Relaxed structures: Ga6Al2P7Sb

In Ga6Al2P7Sb, one Al atom in 4 (next to 2 P and 2 Sb) was replaced by Mg, Zn or In. All runs used one cell of 32 atoms, in which the atoms and the lattice relaxed.

Ga6Al2P7Sb (P1), relaxed in r2SCAN:
32
Lattice="0.0004 -7.8406 0 8.5309 -1.9606 -0.0057 0.4421 1.9602 10.1827" pbc="T T T"
P 4.148 -5.881 0.898
P 4.147 -1.961 0.898
Al 5.453 -7.841 1.251
Al 5.453 -3.921 1.251
Sb 0.881 -3.921 2.226
Sb 0.881 -0.001 2.226
Al 2.494 -5.881 2.585
Al 2.493 -1.961 2.585
P 6.188 -7.841 3.547
P 6.188 -3.921 3.547
Ga 7.48 -5.88 3.948
Ga 7.48 -1.96 3.948
P 3.157 -5.88 4.841
P 3.157 -1.96 4.841
Ga 4.452 -3.92 5.16
Ga 4.452 0.001 5.16
P 8.486 -5.881 6.088
P 8.486 -1.961 6.088
Ga 1.309 -5.88 6.338
Ga 1.309 -1.96 6.338
P 5.377 -3.921 7.329
P 5.376 0 7.329
Ga 6.688 -5.881 7.64
Ga 6.687 -1.96 7.64
P 2.258 -5.881 8.525
P 2.258 -1.961 8.525
Ga 3.584 -3.921 8.891
Ga 3.583 0 8.891
P 7.622 -5.881 9.794
P 7.621 -1.961 9.794
Ga 8.943 -7.841 9.986
Ga 8.942 -3.921 9.986

Ga6Al2P7Sb (P1), relaxed in PBEsol:
32
Lattice="0.0005 -7.8217 -0.0001 8.5049 -1.9559 -0.0076 0.4385 1.9556 10.1595" pbc="T T T"
P 4.138 -5.867 0.885
P 4.138 -1.956 0.885
Al 5.44 -7.822 1.248
Al 5.44 -3.912 1.248
Sb 0.875 -3.911 2.222
Sb 0.875 0 2.222
Al 2.492 -5.866 2.577
Al 2.492 -1.956 2.577
P 6.164 -7.822 3.541
P 6.164 -3.911 3.541
Ga 7.452 -5.866 3.941
Ga 7.452 -1.955 3.941
P 3.144 -5.866 4.834
P 3.144 -1.955 4.834
Ga 4.433 -3.91 5.151
Ga 4.433 0.001 5.151
P 8.457 -5.867 6.075
P 8.457 -1.956 6.075
Ga 1.299 -5.866 6.322
Ga 1.299 -1.955 6.322
P 5.36 -3.911 7.312
P 5.36 0 7.312
Ga 6.664 -5.866 7.624
Ga 6.664 -1.955 7.624
P 2.252 -5.867 8.501
P 2.252 -1.956 8.501
Ga 3.57 -3.911 8.867
Ga 3.57 0 8.867
P 7.602 -5.867 9.77
P 7.602 -1.956 9.77
Ga 8.917 -7.822 9.958
Ga 8.917 -3.911 9.958

Ga6Al2P7Sb (P1), relaxed in r2SCAN+D4:
32
Lattice="0.0005 -7.8105 0 8.498 -1.9531 -0.0062 0.4398 1.9526 10.1447" pbc="T T T"
P 4.133 -5.859 0.892
P 4.133 -1.953 0.892
Al 5.433 -7.811 1.246
Al 5.433 -3.906 1.246
Sb 0.877 -3.906 2.218
Sb 0.876 -0.001 2.218
Al 2.486 -5.858 2.575
Al 2.486 -1.953 2.575
P 6.162 -7.811 3.534
P 6.162 -3.905 3.534
Ga 7.449 -5.858 3.934
Ga 7.449 -1.952 3.934
P 3.144 -5.857 4.824
P 3.144 -1.952 4.824
Ga 4.433 -3.905 5.142
Ga 4.433 0.001 5.142
P 8.453 -5.858 6.066
P 8.453 -1.953 6.066
Ga 1.303 -5.858 6.314
Ga 1.302 -1.952 6.314
P 5.356 -3.906 7.302
P 5.356 0 7.302
Ga 6.661 -5.858 7.611
Ga 6.661 -1.953 7.611
P 2.25 -5.858 8.492
P 2.25 -1.953 8.492
Ga 3.569 -3.905 8.858
Ga 3.569 0 8.858
P 7.593 -5.859 9.757
P 7.593 -1.953 9.757
Ga 8.909 -7.811 9.947
Ga 8.909 -3.906 9.947

Ga6Al2P7Sb (started in P1), relaxed in HSE06:
{"group": "Cm", "cell": {"a": 17.099, "b": 3.923, "c": 13.028, "beta": 128.49}, "sites": [["Al", "2a", 0.2666, 0.5, 0.2539], ["Al", "2a", 0.378, 0, 0.1234], ["Ga", "2a", 0.0012, 0.5, 0.5066], ["Ga", "2a", 0.1225, 0, 0.3878], ["Ga", "2a", 0.1242, 0.5, 0.8738], ["Ga", "2a", 0.2478, 0, 0.7508], ["Ga", "2a", 0.3718, 0.5, 0.6224], ["Ga", "2a", 0.4895, 0.5, 0.9817], ["P", "2a", 0.0279, 0.5, 0.3483], ["P", "2a", 0.0293, 0, 0.8375], ["P", "2a", 0.1564, 0.5, 0.7201], ["P", "2a", 0.281, 0, 0.5984], ["P", "2a", 0.2852, 0.5, 0.0887], ["P", "2a", 0.4029, 0, 0.9627], ["P", "2a", 0.4103, 0.5, 0.4753], ["Sb", "2a", 0.1558, 0, 0.2187]]}

Mg substituting for Al (next to 2 P and 2 Sb) in Ga6Al2P7Sb (P1), 1 in 4, relaxed in r2SCAN:
32
Lattice="-0.003 -7.729 -0.0059 8.6163 -1.929 -0.0234 0.4282 1.9404 10.2697" pbc="T T T"
P 4.288 -5.791 0.75
P 4.173 -1.931 0.899
Al 5.526 -7.723 1.214
Al 5.533 -3.865 1.214
Sb 0.799 -3.879 2.236
Sb 0.796 0.025 2.255
Mg 2.726 -5.801 2.616
Al 2.529 -1.929 2.61
P 6.191 -7.718 3.563
P 6.186 -3.863 3.557
Ga 7.507 -5.786 3.98
Ga 7.497 -1.933 3.986
P 3.152 -1.922 4.883
P 3.162 -5.786 5.01
Ga 4.474 -3.864 5.206
Ga 4.474 0.017 5.231
P 8.539 -5.792 6.121
P 8.539 -1.919 6.122
Ga 1.302 -5.793 6.434
Ga 1.295 -1.925 6.39
P 5.427 -3.844 7.353
P 5.417 -0.004 7.399
Ga 6.74 -5.788 7.68
Ga 6.756 -1.926 7.693
P 2.267 -5.786 8.615
P 2.257 -1.928 8.583
Ga 3.635 -3.854 8.91
Ga 3.608 0.004 8.959
P 7.69 -5.807 9.84
P 7.696 -1.908 9.843
Ga 9.013 -3.858 10.027
Ga 0.423 -5.796 10.061

Mg substituting for Al (next to 2 P and 2 Sb) in Ga6Al2P7Sb (P1), 1 in 4, relaxed in PBEsol:
32
Lattice="-0.003 -7.7045 -0.0068 8.5888 -1.9229 -0.0308 0.4183 1.9355 10.2496" pbc="T T T"
P 4.288 -5.772 0.717
P 4.153 -1.925 0.889
Al 5.514 -7.704 1.206
Al 5.523 -3.848 1.205
Sb 0.796 -3.894 2.239
Sb 0.793 0.054 2.26
Mg 2.764 -5.782 2.607
Al 2.506 -1.922 2.597
P 6.158 -3.852 3.544
P 6.154 -7.692 3.554
Ga 7.475 -5.77 3.967
Ga 7.462 -1.924 3.974
P 3.129 -1.915 4.871
P 3.139 -5.766 5.007
Ga 4.451 -3.848 5.19
Ga 4.447 0.015 5.222
P 8.499 -5.772 6.104
P 8.501 -1.913 6.105
Ga 1.28 -5.773 6.423
Ga 1.28 -1.918 6.374
P 5.405 -3.828 7.331
P 5.393 -0.006 7.382
Ga 6.707 -5.769 7.662
Ga 6.731 -1.919 7.68
P 2.256 -5.768 8.59
P 2.24 -1.921 8.56
Ga 3.613 -3.839 8.873
Ga 3.591 0.003 8.936
P 7.662 -5.791 9.813
P 7.676 -1.898 9.824
Ga 0.426 -5.774 10.044
Ga 8.981 -3.848 10.003

Mg substituting for Al (next to 2 P and 2 Sb) in Ga6Al2P7Sb (P1), 1 in 4, relaxed in r2SCAN+D4:
32
Lattice="-0.0035 -7.6986 -0.0065 8.583 -1.9208 -0.0251 0.4248 1.9336 10.2321" pbc="T T T"
P 4.272 -5.767 0.741
P 4.155 -1.923 0.894
Al 5.505 -7.693 1.208
Al 5.513 -3.848 1.208
Sb 0.797 -3.871 2.23
Sb 0.794 0.032 2.25
Mg 2.725 -5.779 2.606
Al 2.517 -1.921 2.598
P 6.162 -7.687 3.548
P 6.161 -3.847 3.542
Ga 7.476 -5.763 3.964
Ga 7.466 -1.924 3.97
P 3.136 -1.913 4.864
P 3.146 -5.762 4.993
Ga 4.455 -3.847 5.185
Ga 4.454 0.017 5.212
P 8.503 -5.768 6.097
P 8.504 -1.91 6.098
Ga 1.292 -5.769 6.41
Ga 1.287 -1.916 6.365
P 5.405 -3.827 7.325
P 5.394 -0.003 7.372
Ga 6.71 -5.764 7.651
Ga 6.729 -1.917 7.665
P 2.246 -1.92 8.55
P 2.257 -5.763 8.581
Ga 3.618 -3.837 8.873
Ga 3.593 0.005 8.926
P 7.659 -5.783 9.802
P 7.668 -1.899 9.808
Ga 0.422 -5.772 10.025
Ga 8.978 -3.843 9.988

Mg substituting for Al (next to 2 P and 2 Sb) in Ga6Al2P7Sb (P1), 1 in 4, relaxed in HSE06:
32
Lattice="0.0002 -7.7182 0.0015 8.6496 -1.9299 -0.0082 0.4449 1.9276 10.2948" pbc="T T T"
P 4.303 -5.787 0.768
P 4.198 -1.931 0.907
Al 5.554 -7.712 1.237
Al 5.558 -3.865 1.232
Sb 0.8 -3.854 2.239
Sb 0.795 -0.006 2.255
Mg 2.741 -5.79 2.634
Al 2.578 -1.928 2.633
P 6.227 -7.714 3.583
P 6.215 -3.866 3.575
Ga 7.544 -5.783 4.013
Ga 7.531 -1.938 4.016
P 3.178 -1.93 4.906
P 3.183 -5.794 5.022
Ga 4.501 -3.874 5.232
Ga 4.505 0.011 5.255
P 8.583 -5.795 6.155
P 8.579 -1.927 6.153
Ga 1.31 -1.928 6.41
Ga 1.321 -5.793 6.455
P 5.458 -3.85 7.383
P 5.447 -0.012 7.426
Ga 6.779 -5.789 7.723
Ga 6.789 -1.933 7.728
P 2.289 -5.787 8.641
P 2.278 -1.934 8.609
Ga 3.664 -3.858 8.946
Ga 3.635 -0.004 8.989
P 7.733 -5.806 9.887
P 7.731 -1.915 9.879
Ga 0.438 -5.794 10.089
Ga 9.062 -3.856 10.068

Zn substituting for Al (next to 2 P and 2 Sb) in Ga6Al2P7Sb (P1), 1 in 4, relaxed in r2SCAN:
32
Lattice="-0.0035 -7.7297 -0.0073 8.5838 -1.9285 -0.0053 0.4485 1.9424 10.2023" pbc="T T T"
P 4.17 -5.792 0.873
P 4.165 -1.93 0.895
Al 5.482 -7.712 1.239
Al 5.487 -3.877 1.243
Sb 0.866 -3.916 2.227
Sb 0.866 0.061 2.234
Zn 2.638 -5.801 2.604
Al 2.535 -1.93 2.596
P 6.2 -7.72 3.549
P 6.207 -3.858 3.548
Ga 7.515 -5.79 3.955
Ga 7.513 -1.926 3.958
P 3.155 -5.782 4.852
P 3.166 -1.922 4.855
Ga 4.475 -3.872 5.17
Ga 4.47 0.027 5.178
P 8.529 -5.791 6.094
P 8.533 -1.917 6.096
Ga 1.33 -5.79 6.347
Ga 1.31 -1.926 6.349
P 5.408 -3.85 7.335
P 5.405 0.006 7.348
Ga 6.729 -5.787 7.644
Ga 6.739 -1.924 7.652
P 2.27 -5.784 8.54
P 2.268 -1.928 8.536
Ga 3.625 -3.855 8.91
Ga 3.605 0.009 8.907
P 7.665 -5.793 9.801
P 7.674 -1.918 9.81
Ga 9.009 -7.721 9.994
Ga 9.002 -3.859 9.994

Zn substituting for Al (next to 2 P and 2 Sb) in Ga6Al2P7Sb (P1), 1 in 4, relaxed in PBEsol:
32
Lattice="-0.0026 -7.7085 -0.0064 8.5579 -1.9241 -0.0032 0.4493 1.9358 10.1768" pbc="T T T"
P 4.156 -5.777 0.868
P 4.153 -1.925 0.886
Al 5.47 -7.692 1.241
Al 5.474 -3.867 1.243
Sb 0.866 -3.921 2.224
Sb 0.867 0.074 2.231
Zn 2.642 -5.784 2.599
Al 2.523 -1.926 2.587
P 6.179 -7.701 3.546
P 6.187 -3.848 3.544
Ga 7.491 -5.776 3.949
Ga 7.49 -1.921 3.952
P 3.144 -5.768 4.837
P 3.155 -1.918 4.846
Ga 4.459 -3.862 5.162
Ga 4.453 0.025 5.17
P 8.503 -5.777 6.082
P 8.507 -1.913 6.084
Ga 1.325 -5.775 6.331
Ga 1.304 -1.922 6.333
P 5.395 -3.84 7.318
P 5.391 0.004 7.331
Ga 6.708 -5.773 7.63
Ga 6.72 -1.919 7.639
P 2.269 -5.769 8.514
P 2.265 -1.924 8.511
Ga 3.616 -3.846 8.886
Ga 3.596 0.007 8.884
P 7.65 -5.779 9.778
P 7.659 -1.914 9.788
Ga 8.989 -7.701 9.972
Ga 8.981 -3.849 9.972

Zn substituting for Al (next to 2 P and 2 Sb) in Ga6Al2P7Sb (P1), 1 in 4, relaxed in r2SCAN+D4:
32
Lattice="-0.0038 -7.6983 -0.008 8.5515 -1.9203 -0.0067 0.4455 1.9354 10.1643" pbc="T T T"
P 4.155 -5.768 0.867
P 4.149 -1.921 0.889
Al 5.462 -7.68 1.234
Al 5.467 -3.861 1.237
Sb 0.862 -3.902 2.22
Sb 0.862 0.063 2.226
Zn 2.631 -5.778 2.592
Al 2.526 -1.922 2.584
P 6.174 -7.689 3.535
P 6.182 -3.841 3.534
Ga 7.485 -5.766 3.939
Ga 7.484 -1.917 3.943
P 3.141 -5.758 4.834
P 3.151 -1.913 4.838
Ga 4.456 -3.855 5.151
Ga 4.451 0.027 5.159
P 8.495 -5.767 6.07
P 8.499 -1.908 6.073
Ga 1.323 -5.766 6.322
Ga 1.303 -1.918 6.325
P 5.387 -3.833 7.306
P 5.384 0.007 7.321
Ga 6.701 -5.763 7.615
Ga 6.713 -1.915 7.623
P 2.261 -5.759 8.505
P 2.259 -1.92 8.502
Ga 3.61 -3.839 8.874
Ga 3.591 0.01 8.872
P 7.636 -5.769 9.763
P 7.645 -1.909 9.773
Ga 8.975 -7.689 9.954
Ga 8.968 -3.843 9.954

Zn substituting for Al (next to 2 P and 2 Sb) in Ga6Al2P7Sb (P1), 1 in 4, relaxed in HSE06:
32
Lattice="0.0003 -7.7154 0.0004 8.6233 -1.9291 0.0038 0.4582 1.9284 10.2348" pbc="T T T"
P 4.204 -5.786 0.872
P 4.187 -1.93 0.904
Al 5.517 -7.701 1.256
Al 5.519 -3.872 1.255
Sb 0.858 -3.906 2.23
Sb 0.856 0.047 2.237
Zn 2.686 -5.787 2.628
Al 2.572 -1.929 2.615
P 6.233 -7.714 3.569
P 6.236 -3.86 3.563
Ga 7.552 -5.787 3.985
Ga 7.547 -1.93 3.987
P 3.178 -5.787 4.889
P 3.184 -1.93 4.876
Ga 4.504 -3.875 5.196
Ga 4.5 0.016 5.204
P 8.572 -5.792 6.127
P 8.573 -1.924 6.127
Ga 1.343 -5.787 6.378
Ga 1.321 -1.929 6.372
P 5.438 -3.853 7.365
P 5.433 -0.006 7.38
Ga 6.766 -5.786 7.684
Ga 6.775 -1.93 7.689
P 2.288 -5.782 8.575
P 2.283 -1.934 8.565
Ga 3.652 -3.858 8.943
Ga 3.628 -0.001 8.941
P 7.705 -5.793 9.846
P 7.71 -1.922 9.85
Ga 9.06 -7.715 10.038
Ga 9.049 -3.858 10.033

In substituting for Al (next to 2 P and 2 Sb) in Ga6Al2P7Sb (P1), 1 in 4, relaxed in r2SCAN:
32
Lattice="0.0004 -7.865 0.0001 8.5628 -1.9667 -0.0103 0.4384 1.9661 10.2425" pbc="T T T"
P 4.27 -5.899 0.798
P 4.156 -1.967 0.908
Al 5.497 -7.88 1.241
Al 5.497 -3.919 1.239
Sb 0.805 -3.858 2.221
Sb 0.803 -0.077 2.232
In 2.517 -5.9 2.593
Al 2.493 -1.967 2.603
P 6.19 -7.863 3.568
P 6.177 -3.934 3.568
Ga 7.478 -5.895 3.982
Ga 7.474 -1.97 3.985
P 3.153 -1.964 4.869
P 3.198 -5.9 4.997
Ga 4.465 -3.919 5.204
Ga 4.47 -0.012 5.215
P 8.513 -5.901 6.119
P 8.511 -1.964 6.12
Ga 1.304 -5.9 6.412
Ga 1.305 -1.964 6.378
P 5.413 -3.924 7.355
P 5.402 -0.009 7.381
Ga 6.711 -5.901 7.678
Ga 6.716 -1.965 7.683
P 2.276 -5.898 8.592
P 2.265 -1.968 8.572
Ga 3.614 -3.929 8.907
Ga 3.599 -0.004 8.945
P 7.66 -5.911 9.833
P 7.654 -1.956 9.825
Ga 8.98 -7.869 10.025
Ga 8.962 -3.93 10.018

In substituting for Al (next to 2 P and 2 Sb) in Ga6Al2P7Sb (P1), 1 in 4, relaxed in PBEsol:
32
Lattice="0.0007 -7.8447 -0.0002 8.5358 -1.9619 -0.012 0.4349 1.9615 10.2176" pbc="T T T"
P 4.259 -5.884 0.789
P 4.146 -1.963 0.897
Al 5.484 -7.86 1.24
Al 5.486 -3.908 1.238
Sb 0.8 -3.848 2.217
Sb 0.796 -0.079 2.228
In 2.514 -5.886 2.581
Al 2.492 -1.962 2.595
P 6.166 -7.842 3.563
P 6.155 -3.924 3.561
Ga 7.45 -5.88 3.975
Ga 7.445 -1.963 3.979
P 3.14 -1.959 4.861
P 3.184 -5.884 4.98
Ga 4.445 -3.908 5.191
Ga 4.45 -0.012 5.204
P 8.483 -5.886 6.106
P 8.481 -1.959 6.107
Ga 1.295 -5.884 6.393
Ga 1.295 -1.959 6.361
P 5.395 -3.914 7.336
P 5.384 -0.009 7.363
Ga 6.686 -5.886 7.66
Ga 6.691 -1.96 7.666
P 2.259 -1.963 8.546
P 2.271 -5.882 8.565
Ga 3.6 -3.919 8.882
Ga 3.585 -0.004 8.919
P 7.638 -5.896 9.808
P 7.634 -1.951 9.8
Ga 8.955 -7.848 9.994
Ga 8.935 -3.921 9.988

In substituting for Al (next to 2 P and 2 Sb) in Ga6Al2P7Sb (P1), 1 in 4, relaxed in r2SCAN+D4:
32
Lattice="0.0004 -7.8343 0 8.5297 -1.9591 -0.0108 0.436 1.9585 10.2045" pbc="T T T"
P 4.257 -5.876 0.79
P 4.141 -1.96 0.902
Al 5.477 -7.85 1.237
Al 5.478 -3.903 1.234
Sb 0.801 -3.844 2.213
Sb 0.798 -0.075 2.225
In 2.513 -5.877 2.583
Al 2.485 -1.959 2.592
P 6.164 -7.832 3.555
P 6.151 -3.919 3.554
Ga 7.447 -5.872 3.967
Ga 7.442 -1.962 3.971
P 3.139 -1.957 4.852
P 3.185 -5.877 4.98
Ga 4.446 -3.903 5.185
Ga 4.451 -0.013 5.197
P 8.478 -5.878 6.097
P 8.477 -1.957 6.098
Ga 1.296 -5.877 6.388
Ga 1.297 -1.957 6.354
P 5.392 -3.909 7.328
P 5.38 -0.01 7.354
Ga 6.683 -5.878 7.649
Ga 6.689 -1.957 7.654
P 2.257 -1.96 8.538
P 2.268 -5.875 8.559
Ga 3.599 -3.914 8.873
Ga 3.584 -0.004 8.911
P 7.63 -5.888 9.796
P 7.626 -1.948 9.788
Ga 8.947 -7.838 9.986
Ga 8.928 -3.915 9.979

In substituting for Al (next to 2 P and 2 Sb) in Ga6Al2P7Sb (P1), 1 in 4, relaxed in HSE06:
32
Lattice="-0.0001 -7.8717 0 8.5815 -1.9679 -0.0084 0.4416 1.9679 10.2562" pbc="T T T"
P 4.277 -5.903 0.806
P 4.167 -1.968 0.913
Al 5.507 -7.885 1.246
Al 5.508 -3.922 1.244
Sb 0.815 -3.859 2.226
Sb 0.813 -0.078 2.235
In 2.52 -5.905 2.595
Al 2.502 -1.968 2.606
P 6.208 -7.87 3.569
P 6.194 -3.938 3.569
Ga 7.499 -5.899 3.984
Ga 7.495 -1.973 3.987
P 3.161 -1.966 4.874
P 3.204 -5.905 4.997
Ga 4.476 -3.923 5.207
Ga 4.483 -0.012 5.218
P 8.531 -5.906 6.129
P 8.53 -1.966 6.13
Ga 1.307 -5.905 6.419
Ga 1.308 -1.966 6.386
P 5.423 -3.927 7.367
P 5.412 -0.008 7.392
Ga 6.726 -5.906 7.691
Ga 6.73 -1.966 7.695
P 2.281 -5.902 8.605
P 2.27 -1.969 8.585
Ga 3.622 -3.933 8.924
Ga 3.607 -0.003 8.96
P 7.669 -1.957 9.844
P 7.675 -5.915 9.854
Ga 9 -7.876 10.044
Ga 8.983 -3.931 10.038
